Relaxed structures: KBr3

One point defect at a time was put into KBr3: K vacancy; Br vacancy (2-fold site); Br vacancy (4-fold site). The perfect cell has 32 atoms. Its lattice was held, and the atoms relaxed.

KBr3 (R-3m), relaxed in r2SCAN:
{"group": "R-3m", "cell": {"a": 5.285, "c": 23.358}, "sites": [["Br", "3b", 0, 0, 0.5], ["Br", "6c", 0, 0, 0.3905], ["K", "3a", 0, 0, 0]]}

A neutral K vacancy in KBr3 (R-3m), 32-atom cell, spin-polarized, relaxed in r2SCAN:
{"group": "R-3m", "cell": {"a": 10.571, "c": 46.716}, "sites": [["Br", "6c", 0, 0, 0.1959], ["Br", "6c", 0, 0, 0.2504], ["Br", "6c", 0, 0, 0.3053], ["Br", "18h", 0.0001, 0.5001, 0.8042], ["Br", "18h", 0.0019, 0.501, 0.7483], ["Br", "18h", 0.009, 0.5045, 0.6949], ["K", "3b", 0, 0, 0.5], ["K", "9d", 0, 0.5, 0.5], ["K", "9e", 0, 0.5, 0]]}

A neutral K vacancy in KBr3 (R-3m), 32-atom cell, spin-polarized, relaxed in PBEsol:
{"group": "R-3m", "cell": {"a": 10.621, "c": 45.446}, "sites": [["Br", "6c", 0, 0, 0.1943], ["Br", "6c", 0, 0, 0.2501], ["Br", "6c", 0, 0, 0.3059], ["Br", "18h", 0.0007, 0.5003, 0.1948], ["Br", "18h", 0.0011, 0.5005, 0.2516], ["Br", "18h", 0.0044, 0.5022, 0.6937], ["K", "3b", 0, 0, 0.5], ["K", "9d", 0, 0.5, 0.5], ["K", "9e", 0, 0.5, 0]]}

A neutral Br vacancy (2-fold site) in KBr3 (R-3m), 32-atom cell, spin-polarized, relaxed in r2SCAN:
{"group": "R-3m", "cell": {"a": 10.571, "c": 46.716}, "sites": [["Br", "3a", 0, 0, 0], ["Br", "6c", 0, 0, 0.0549], ["Br", "6c", 0, 0, 0.4459], ["Br", "9d", 0, 0.5, 0.5], ["Br", "9e", 0, 0.5, 0], ["Br", "18h", 0.0006, 0.5003, 0.0546], ["Br", "18h", 0.001, 0.5005, 0.4453], ["K", "6c", 0, 0, 0.2498], ["K", "18h", 0.0059, 0.503, 0.2481]]}

A neutral Br vacancy (2-fold site) in KBr3 (R-3m), 32-atom cell, spin-polarized, relaxed in PBEsol:
{"group": "R-3m", "cell": {"a": 10.621, "c": 45.446}, "sites": [["Br", "3b", 0, 0, 0.5], ["Br", "6c", 0, 0, 0.0559], ["Br", "6c", 0, 0, 0.444], ["Br", "9d", 0, 0.5, 0.5], ["Br", "9e", 0, 0.5, 0], ["Br", "18h", 0.0002, 0.5001, 0.4443], ["Br", "18h", 0.0006, 0.5003, 0.9441], ["K", "6c", 0, 0, 0.2502], ["K", "18h", 0.0078, 0.5039, 0.7478]]}

A neutral Br vacancy (4-fold site) in KBr3 (R-3m), 32-atom cell, spin-polarized, relaxed in r2SCAN:
{"group": "R3m", "cell": {"a": 10.571, "c": 46.716}, "sites": [["Br", "3a", 0, 0, 0.1966], ["Br", "3a", 0, 0, 0.2518], ["Br", "3a", 0, 0, 0.307], ["Br", "3a", 0, 0, 0.7201], ["Br", "3a", 0, 0, 0.7835], ["Br", "9b", 0, 0.5, 0.2518], ["Br", "9b", 0, 0.5, 0.7518], ["Br", "9b", 0.0164, 0.5082, 0.6971], ["Br", "9b", 0.0175, 0.5088, 0.3067], ["Br", "9b", 0.1748, 0.3497, 0.1399], ["Br", "9b", 0.1754, 0.3508, 0.5303], ["K", "3a", 0, 0, 0.5102], ["K", "3a", 0, 0, 0.9934], ["K", "9b", 0.0062, 0.5031, 0.495], ["K", "9b", 0.1697, 0.3395, 0.342]]}

A neutral Br vacancy (4-fold site) in KBr3 (R-3m), 32-atom cell, spin-polarized, relaxed in PBEsol:
{"group": "R-3m", "cell": {"a": 10.621, "c": 45.446}, "sites": [["Br", "3b", 0, 0, 0.5], ["Br", "6c", 0, 0, 0.0319], ["Br", "6c", 0, 0, 0.4437], ["Br", "9d", 0, 0.5, 0.5], ["Br", "9e", 0, 0.5, 0], ["Br", "18h", 0.0099, 0.5049, 0.9441], ["Br", "18h", 0.012, 0.506, 0.556], ["K", "6c", 0, 0, 0.2441], ["K", "18h", 0.0071, 0.5036, 0.7438]]}
